Trigonal AgZnCoF6 from first principles

The starting structure is that of LiCdCoF6 (P-31c), with Li replaced by Ag, and Cd replaced by Zn.

Method
VASP relaxed the atoms and the lattice in PBE+U, with PBE PAW potentials (F, Co, Zn, Ag), a 520 eV cutoff, Gaussian smearing of 0.05 eV, U = 3.32 eV on Co d and 5×5×3 k-points along the computed cell's own vectors. r2SCAN was run once at that geometry, with no U, from the same starting spins. The spins are collinear and spin–orbit coupling is left out, so no moment has an orbital part. An atom's moment is the part within a sphere round it, so the atoms' moments needn't add up to the cell's. In a test, such moments on V to Ni lay typically 0.2 to 0.4 μB from measured ordered moments. In a test, a search of spin orders like the one below ended with antiparallel spins for three in four known antiferromagnets, and with parallel ones for seven in eight ferromagnets.

Computing times, on virtual CPUs of a shared Intel Xeon server
Method | k-points | Work | Runs | Total CPU time
PBE+U (VASP) | 5×5×3 | 1 cell of 18 atoms, relaxed | 12 | 12 h
r2SCAN (VASP) | 5×5×3 | 1 cell of 18 atoms, fixed geometry | 1 | 49 min
A total includes any relaxation, mostly from another method's geometry, and further runs for band edges, spin states, other properties or references, whose cells and meshes can differ.

A machine-learned potential finds that the relaxed structure, once disturbed, distorts and gains about 7 meV per atom or more. In a metal, r2SCAN tends to overstate moments. The PBE+U formation energy is against the pure elements, each relaxed by the same method but with no U on Co. It includes the fitted corrections of Wang et al. (2021) that the Materials Project uses: −0.462 eV for each F and −1.638 eV for each Co. In a test on known compounds, such values lay typically 0.05 eV per atom from measured enthalpies, and over 0.18 in one case of ten. It doesn't show whether the crystal is stable against other compounds.

Results
Net spin moment of the 18-atom cell: PBE+U gives 8.00 μB, r2SCAN gives 8.00 μB
Formation energy: PBE+U gives −2.065 eV/atom
Volume: PBE+U gives 12.78 Å³ per atom

In PBE+U the state given has parallel spins, and no gap or one of under 0.1 eV. Its spins started with sizes of 4 μB on Co. The crystal was first relaxed from a start with parallel spins, and one other pattern of signs was then tried at that geometry. The first state is the one given. The other had antiparallel spins that cancel, and lay 11 meV per atom of Co above it. An order that wasn't tried may lie lower. The same was done from low starting moments on Co, which ended 80 meV per atom higher, with no moment on Co. The relaxation kept the symmetry of the atoms and their starting spins. Any distortions of under 0.02 Å were then averaged out.

Structure
The crystal is trigonal (P-31c). Its 18-atom cell in POSCAR format:
AgZnCoF6
1.0
5.4258 0 0
-2.7129 4.6989 0
0 0 9.0223
F Co Zn Ag
12 2 2 2
Direct
0.9654 0.6598 0.3751
0.6944 0.0346 0.3751
0.0346 0.3402 0.6249
0.6598 0.9654 0.8751
0.3056 0.3402 0.8751
0.6598 0.6944 0.6249
0.3402 0.0346 0.1249
0.9654 0.3056 0.1249
0.0346 0.6944 0.8751
0.3056 0.9654 0.6249
0.3402 0.3056 0.3751
0.6944 0.6598 0.1249
0.6667 0.3333 0.25
0.3333 0.6667 0.75
0 0 0
0 0 0.5
0.3333 0.6667 0.25
0.6667 0.3333 0.75

Spin moments in μB, in the same order of atoms:
PBE+U: 0.09 0.09 0.09 0.09 0.09 0.09 0.09 0.09 0.09 0.09 0.09 0.09 2.89 2.89 0.03 0.03 0.46 0.46
r2SCAN: 0.10 0.10 0.10 0.10 0.10 0.10 0.10 0.10 0.10 0.10 0.10 0.10 2.98 2.98 0.02 0.02 0.40 0.40